Relaxed structures: LiAu2P2

In LiAu2P2, every P atom was replaced by As or Sb. Each began in the structure of LiAu2P2, and the atoms and the lattice relaxed within its symmetry.

LiAu2As2 (I4/mmm), held on the lattice of LiAu2P2, relaxed in PBE (Quantum ESPRESSO):
{"group": "I4/mmm", "cell": {"a": 4.35, "c": 9.78}, "sites": [["As", "4e", 0, 0, 0.3832], ["Au", "4d", 0, 0.5, 0.25], ["Li", "2a", 0, 0, 0]]}
